Relaxed structures: Ga3AlAs4

A uniaxial stress strained Ga3AlAs4 along [1-100]. Positive strain is tensile. Indices refer to the conventional cell of the ordered crystal (R3m). On the cubic axes of the simpler crystal in which Al and Ga aren't told apart, [1-100] is of the type <211>. The atoms and the rest of the lattice relaxed, so that the only stress is the imposed one.

Ga3AlAs4 (R3m), +1.5% uniaxial strain along [1-100], relaxed in PBEsol (VASP):
{"group": "Cm", "cell": {"a": 7.046, "b": 3.99, "c": 13.245, "beta": 99.88}, "sites": [["Al", "2a", 0.0005, 0.5, 0.4994], ["As", "2a", 0.0618, 0, 0.1876], ["As", "2a", 0.0621, 0.5, 0.688], ["As", "2a", 0.3118, 0.5, 0.4378], ["As", "2a", 0.312, 0, 0.938], ["Ga", "2a", 0.0006, 0, 0.9996], ["Ga", "2a", 0.2504, 0.5, 0.2494], ["Ga", "2a", 0.2508, 0, 0.7502]]}

Ga3AlAs4 (R3m), +3% uniaxial strain along [1-100], relaxed in PBEsol (VASP):
{"group": "Cm", "cell": {"a": 7.15, "b": 3.975, "c": 13.204, "beta": 99.76}, "sites": [["Al", "2a", 0.001, 0.5, 0.4991], ["As", "2a", 0.0613, 0, 0.1878], ["As", "2a", 0.0617, 0.5, 0.6882], ["As", "2a", 0.3112, 0.5, 0.4382], ["As", "2a", 0.3116, 0, 0.9382], ["Ga", "2a", 0.0011, 0, 0.9993], ["Ga", "2a", 0.2508, 0.5, 0.2492], ["Ga", "2a", 0.2514, 0, 0.7499]]}

Ga3AlAs4 (R3m), +4.5% uniaxial strain along [1-100], relaxed in PBEsol (VASP):
{"group": "Cm", "cell": {"a": 7.254, "b": 3.961, "c": 13.164, "beta": 99.67}, "sites": [["Al", "2a", 0.0014, 0.5, 0.4988], ["As", "2a", 0.0609, 0, 0.1881], ["As", "2a", 0.0614, 0.5, 0.6885], ["As", "2a", 0.3107, 0.5, 0.4386], ["As", "2a", 0.3112, 0, 0.9385], ["Ga", "2a", 0.0014, 0, 0.9991], ["Ga", "2a", 0.2512, 0.5, 0.249], ["Ga", "2a", 0.2518, 0, 0.7495]]}

Ga3AlAs4 (R3m), +4.5% uniaxial strain along [1-100], other dimensions held, relaxed in PBEsol (VASP):
{"group": "Cm", "cell": {"a": 7.254, "b": 4.008, "c": 13.304, "beta": 100.47}, "sites": [["Al", "2a", 0.0016, 0.5, 0.4989], ["As", "2a", 0.061, 0.5, 0.6883], ["As", "2a", 0.0612, 0, 0.188], ["As", "2a", 0.3111, 0.5, 0.4384], ["As", "2a", 0.3112, 0, 0.9383], ["Ga", "2a", 0.0012, 0, 0.9992], ["Ga", "2a", 0.2512, 0, 0.7497], ["Ga", "2a", 0.2513, 0.5, 0.2491]]}
